Tetragonal La2Au3AgAl4 from first principles

The starting structure is a calculated one from the Alexandria database (agm004530270).

The geometry is from PBEsol (VASP, 500 eV cutoff) under symmetry constraints. Single-point runs followed with the hybrid HSE06 (our DFT code). Values from the machine-learned potential MACE-MPA-0 and r2SCAN (our DFT code) follow a separate relaxation.

Computing times, on virtual CPUs of a shared Intel Xeon server
Method | k-points | One run
PBEsol (VASP) | 8×8×3 | not given
mBEEF (VASP) | 8×8×3 | not given
r2SCAN (our DFT code) | 8×8×3 | 74 s on 1 CPU
HSE06 (our DFT code) | 8×8×3 | 3.6 min on 8 CPUs
MACE-MPA-0 | n/a | under 1 s on 1 CPU
One run is the wall time to compute the 10-atom cell from scratch, at fixed geometry with those k-points, plus any analysis of its bands, orbitals and charges, which differs between methods.

HSE06 tends to make a metal's bands too wide and its moments too large, so a GGA is often nearer to measurement. The density of states is a broadened average over interpolated bands, and can be 20% or more from the value at the Fermi level itself.

data_La2Au3AgAl4
_symmetry_space_group_name_H-M 'P-4m2'
_symmetry_Int_Tables_number 115
_cell_length_a 4.412
_cell_length_b 4.412
_cell_length_c 10.463
_cell_angle_alpha 90
_cell_angle_beta 90
_cell_angle_gamma 90
loop_
_atom_site_label
_atom_site_fract_x
_atom_site_fract_y
_atom_site_fract_z
Al1 0.5 0.5 0.5
Al2 0 0 0.5
Al3 0.5 0 0.131
Ag1 0 0 0
La1 0 0.5 0.251
Au1 0.5 0.5 0
Au2 0.5 0 0.3711

At 0 K, MACE-MPA-0 finds no imaginary vibration in a supercell of 40 atoms.

Property | PBEsol | HSE06 | MACE-MPA-0 | r2SCAN
Formation energy (eV/atom) | −0.705 | n/a | −0.689 | −0.744
Volume per atom (Å³) | 20.36 | n/a | 21.24 | 20.87
Bulk modulus (GPa) | n/a | n/a | 82 | n/a
Density of states at E_F (states/eV per atom) | 0.62 | 0.48 | n/a | 0.55

It has no band gap in PBEsol. It has none in HSE06 either.